Orthorhombic Hf4TiC2N3 from first principles

The starting structure is that of HfN (Fm-3m), with 2/5 of the N replaced by C and 1/5 of the Hf replaced by Ti in one ordered arrangement.

r2SCAN: meta-GGA DFT (our DFT code), gave the structure
PBEsol: plane-wave DFT (our DFT code), relaxed for itself
SevenNet-l3i5: machine-learned potential, relaxed for itself

Computing times, on virtual CPUs of a shared AMD EPYC server
Method | k-points | One run
r2SCAN (our DFT code) | 10×10×10 | 2.3 min on 1 CPU
r2SCAN (VASP) | 10×10×10 | not given
PBEsol (our DFT code) | 10×10×10 | 1.7 min on 1 CPU
TM (VASP) | 10×10×10 | not given
r2SCAN+SOC (our DFT code) | 10×10×10 | 93 s on 4 CPUs
HSE06 (our DFT code) | 10×10×10 | 95 s on 16 CPUs
SevenNet-l3i5 | n/a | under 1 s on 1 CPU
PBEsol+DMFT (w2dynamics) | 12×12×12 | not given
One run is the wall time to compute the 10-atom cell from scratch, at fixed geometry with those k-points, plus any analysis of its bands, orbitals and charges, which differs between methods. DMFT's k-points and times are for primitive cells, which can have fewer atoms, and one run covers its bands and all the iterations of its loop.

The formation energy's elemental references include diamond-cubic C. The density of states is a broadened average over interpolated bands, and can be 20% or more from the value at the Fermi level itself.

Property | r2SCAN | PBEsol | SevenNet-l3i5
Formation energy (eV/atom) | −1.613 | −1.539 | −1.478
Volume per atom (Å³) | 11.60 | 11.38 | 11.66
Bulk modulus (GPa) | n/a | 268 | 251
Density of states at E_F (states/eV per atom) | 0.31 | 0.31 | n/a
Shear modulus (GPa) | n/a | 192 | 144
Debye temperature from elasticity (K) | n/a | 584 | 509
Highest phonon at Γ (cm⁻¹) | n/a | 623 | 561

It has no band gap in r2SCAN, and the states at the Fermi level are mainly Ti d and Hf d. It has none in HSE06 either. Dynamical mean-field theory (PBEsol+DMFT in w2dynamics; U = 4.6 eV and J = 0.57 eV on Ti d; a static U of 6 eV on N p) describes the paramagnet at 600 K. Such results depend on U and J, and some true Mott insulators stay metals. The paramagnet is a Fermi liquid. It has a mass enhancement of 1.2 and no large unscreened d moment.

At 0 K, PBEsol finds no imaginary vibration at the zone centre.

The crystal is orthorhombic (Immm). Its primitive cell in POSCAR format:
Hf4TiC2N3
1.0
-3.2033 0 0
0 4.5302 0
1.6016 -2.2651 -7.9912
C N Ti Hf
2 3 1 4
Direct
0.8014 0.3014 0.6029
0.1986 0.6986 0.3971
0.5949 0.0949 0.1897
0 0.5 0
0.4051 0.9051 0.8103
0 0 0
0.4013 0.4013 0.8025
0.8006 0.8006 0.6013
0.1994 0.1994 0.3987
0.5987 0.5987 0.1975